Crystal record: Ag2GeS3 (Cm)

Ag2GeS3 was built from Ag2GeS3 (Imm2) by rearranging the Ge and Ag atoms into a pattern of space group Cm.

The geometry is from PBEsol (GPAW, 500 eV cutoff) under symmetry constraints.

Computing times, on virtual CPUs of a shared Intel Xeon server
Method | k-points | One run
PBEsol (GPAW) | 5×5×5 | 2.1 min on 6 CPUs
r2SCAN (VASP) | 5×5×5 | not given
HSE06 (VASP) | 3×3×3 | not given
One run is the wall time to compute the 12-atom cell from scratch, at fixed geometry with those k-points, plus any analysis of its bands, orbitals and charges, which differs between methods.

A machine-learned potential finds that this structure, once disturbed, distorts and gains at least 26 meV per atom. The formation energy's elemental references include the S8 molecule. The density of states is a broadened average over interpolated bands, and can be 20% or more from the value at the Fermi level itself.

Property | PBEsol
Formation energy (eV/atom) | −0.119
Volume per atom (Å³) | 21.96
Density of states within 0.4 eV of E_F (states/eV per atom) | 0.40

It has no band gap in PBEsol, and the states at the Fermi level are mainly S p and Ag d. The machine-learned potential SevenNet-l3i5 has no result, as it relaxes the crystal to another structure.

A sample of this composition has been made, with a cell that fits Cmc21 (Skaggs et al., 2022).

In PBEsol another ordering, of space group Cc, lies 115 meV/atom lower.

The crystal is monoclinic (Cm). Its primitive cell in extended XYZ format, in Å:
12
Lattice="2.0027 -5.9396 2.8465 -2.0027 -5.9396 -2.8465 3.8558 0 -5.5949" pbc="T T T"
S 0.062 -5.94 -1.451
S 3.98 -5.94 -1.191
S -0.001 -1.965 -1.456
S 1.811 -8.134 -4.279
S -0.001 -9.914 -1.456
S 1.811 -3.745 -4.279
Ag -1.882 -5.94 -2.843
Ag 2.016 -5.94 -2.907
Ag 0.027 -4.006 -0.062
Ag 0.027 -7.874 -0.062
Ge 1.802 -9.911 -2.725
Ge 1.802 -1.968 -2.725